Relaxed structures: ScPb2TaO6

In ScPb2TaO6, one Pb atom in 6 was replaced by In or Sb. All runs used one cell of 30 atoms, in which the atoms and the lattice relaxed.

In substituting for Pb in ScPb2TaO6 (Amm2), 1 in 6, spin-polarized, relaxed in PBE:
30
Lattice="-0.0063 0 -5.9657 8.1477 0 0.0086 0.0031 -8.7668 2.9829" pbc="T T T"
O 4.099 -4.402 -4.218
O 8.133 -4.308 -4.195
O 8.124 -1.583 -4.162
O 4.082 -1.455 -4.224
Pb 6.303 -2.961 -3.221
Pb 1.818 -2.937 -3.21
Ta 4.069 -5.862 -3.016
Ta 4.071 0 -3.024
Sc 0.012 -5.85 -2.887
Sc 8.128 0 -2.934
O 6.011 -5.868 -2.639
O 2.143 -5.798 -2.62
O 2.137 0 -2.631
O 6.007 0 -2.613
O 4.085 -7.312 -1.241
O 8.127 -7.184 -1.179
O 8.136 -4.458 -1.212
O 4.102 -4.365 -1.235
O 4.054 -1.465 -1.248
O 0.055 -1.344 -1.191
In 1.729 0 -0.429
Pb 1.821 -5.83 -0.227
Pb 6.306 -5.806 -0.239
Pb 6.323 0 -0.228
Ta 4.073 -2.905 -0.033
Sc 0.015 -2.916 0.095
O 6.014 -2.899 0.344
O 2.146 -2.969 0.363
O 4.057 -7.301 1.735
O 0.058 -7.423 1.792

Sb substituting for Pb in ScPb2TaO6 (Amm2), 1 in 6, relaxed in PBE:
30
Lattice="-0.0479 0 -5.8222 8.3556 0 0.0649 0.024 -8.7203 2.9111" pbc="T T T"
O 0.125 -4.438 -4.287
O 4.232 -4.37 -4.169
O 4.263 -1.423 -4.165
O -0.011 -1.62 -4.035
Pb 6.158 -2.988 -3.052
Pb 1.662 -2.986 -2.932
Ta 4.108 -5.806 -2.79
Ta 4.21 0 -2.8
Sc 8.214 0 -2.834
O 2.218 -5.828 -2.656
Sc 8.28 -5.81 -2.711
O 6.199 -5.777 -2.599
O 6.188 0 -2.562
O 2.244 0 -2.44
O 0.149 -4.283 -1.376
O 4.287 -7.297 -1.254
O 4.255 -4.35 -1.258
O 4.31 -1.46 -1.239
O 0.26 -1.307 -1.157
O 0.013 -7.1 -1.124
Sb 1.632 0 -0.444
Pb 6.182 -5.733 -0.141
Pb 6.017 0 -0.056
Pb 1.686 -5.734 -0.021
Ta 4.132 -2.914 0.121
Sc 8.304 -2.91 0.2
O 2.242 -2.892 0.255
O 6.223 -2.943 0.313
O 4.334 -7.26 1.672
O 0.284 -7.413 1.754
